Relaxed structures: TaSe2

The amount of Zr in TaSe2 was varied, by putting it in place of one Ta atom in cells of 72, 42 and 24 atoms. In each cell the atoms and the lattice relaxed.

TaSe2 (P63/mmc), relaxed in rev-vdW-DF2 (VASP):
{"group": "P6_3/mmc", "cell": {"a": 3.447, "c": 12.972}, "sites": [["Se", "4f", "1/3", "2/3", 0.6202], ["Ta", "2c", "1/3", "2/3", 0.25]]}

TaSe2 (P63/mmc), relaxed in r2SCAN+rVV10 (VASP):
{"group": "P6_3/mmc", "cell": {"a": 3.457, "c": 13.055}, "sites": [["Se", "4f", "1/3", "2/3", 0.6226], ["Ta", "2c", "1/3", "2/3", 0.25]]}

Zr substituting for Ta in TaSe2 (P63/mmc), 4.17% Zr, relaxed in r2SCAN+D3(BJ) (our DFT code):
{"group": "P-62m", "cell": {"a": 11.981, "c": 12.973}, "sites": [["Se", "2e", 0, 0, 0.3766], ["Se", "4h", "1/3", "2/3", 0.3774], ["Se", "6i", 0, 0.1731, 0.1298], ["Se", "6i", 0, 0.5022, 0.3712], ["Se", "6i", 0, 0.6701, 0.1228], ["Se", "12l", 0.1652, 0.832, 0.3707], ["Se", "12l", 0.1677, 0.5048, 0.1302], ["Ta", "2c", "1/3", "2/3", 0], ["Ta", "3f", 0, 0.4953, 0], ["Ta", "3g", 0, 0.1732, 0.5], ["Ta", "3g", 0, 0.6675, 0.5], ["Ta", "6j", 0.1619, 0.3404, 0], ["Ta", "6k", 0.1592, 0.492, 0.5], ["Zr", "1a", 0, 0, 0]]}

Zr substituting for Ta in TaSe2 (P63/mmc), 7.14% Zr, relaxed in r2SCAN+D3(BJ) (our DFT code):
{"group": "P-6", "cell": {"a": 9.165, "c": 12.989}, "sites": [["Se", "2g", 0, 0, 0.1322], ["Se", "2i", "2/3", "1/3", 0.3715], ["Se", "6l", 0.0927, 0.4735, 0.3713], ["Se", "6l", 0.1336, 0.7072, 0.128], ["Se", "6l", 0.2387, 0.1932, 0.3741], ["Se", "6l", 0.4187, 0.1326, 0.1275], ["Ta", "1b", 0, 0, 0.5], ["Ta", "3j", 0.1102, 0.4812, 0], ["Ta", "3j", 0.2284, 0.1803, 0], ["Ta", "3k", 0.1515, 0.7122, 0.5], ["Ta", "3k", 0.43, 0.145, 0.5], ["Zr", "1e", "2/3", "1/3", 0]]}

Zr substituting for Ta in TaSe2 (P63/mmc), 12.5% Zr, relaxed in r2SCAN+D3(BJ) (our DFT code):
{"group": "P-6m2", "cell": {"a": 6.954, "c": 12.99}, "sites": [["Se", "2g", 0, 0, 0.3776], ["Se", "2i", "2/3", "1/3", 0.1215], ["Se", "6n", 0.1697, 0.3395, 0.1314], ["Se", "6n", 0.5017, 0.0034, 0.3715], ["Ta", "1f", "2/3", "1/3", 0.5], ["Ta", "3j", 0.02, 0.51, 0], ["Ta", "3k", 0.1739, 0.3477, 0.5], ["Zr", "1a", 0, 0, 0]]}

Zr substituting for Ta in TaSe2 (P63/mmc), 12.5% Zr, relaxed in rev-vdW-DF2 (VASP):
{"group": "P-6m2", "cell": {"a": 6.948, "c": 12.964}, "sites": [["Se", "2g", 0, 0, 0.3753], ["Se", "2i", "2/3", "1/3", 0.1238], ["Se", "6n", 0.1699, 0.3397, 0.1334], ["Se", "6n", 0.5014, 0.0028, 0.3694], ["Ta", "1f", "2/3", "1/3", 0.5], ["Ta", "3j", 0.0173, 0.5086, 0], ["Ta", "3k", 0.1729, 0.3459, 0.5], ["Zr", "1a", 0, 0, 0]]}

Zr substituting for Ta in TaSe2 (P63/mmc), 12.5% Zr, relaxed in r2SCAN+rVV10 (VASP):
{"group": "P-6m2", "cell": {"a": 6.972, "c": 13.071}, "sites": [["Se", "2g", 0, 0, 0.3783], ["Se", "2i", "2/3", "1/3", 0.121], ["Se", "6n", 0.1697, 0.3393, 0.1309], ["Se", "6n", 0.5018, 0.0035, 0.372], ["Ta", "1f", "2/3", "1/3", 0.5], ["Ta", "3j", 0.0203, 0.5102, 0], ["Ta", "3k", 0.1742, 0.3485, 0.5], ["Zr", "1a", 0, 0, 0]]}

Zr substituting for Ta in TaSe2 (P63/mmc), 12.5% Zr, relaxed in HSE06+D3(BJ) (our DFT code):
{"group": "P-6m2", "cell": {"a": 6.844, "c": 12.485}, "sites": [["Se", "2g", 0, 0, 0.3733], ["Se", "2i", "2/3", "1/3", 0.1264], ["Se", "6n", 0.1695, 0.339, 0.1369], ["Se", "6n", 0.5022, 0.0044, 0.3659], ["Ta", "1f", "2/3", "1/3", 0.5], ["Ta", "3j", 0.0196, 0.5098, 0], ["Ta", "3k", 0.1744, 0.3489, 0.5], ["Zr", "1a", 0, 0, 0]]}
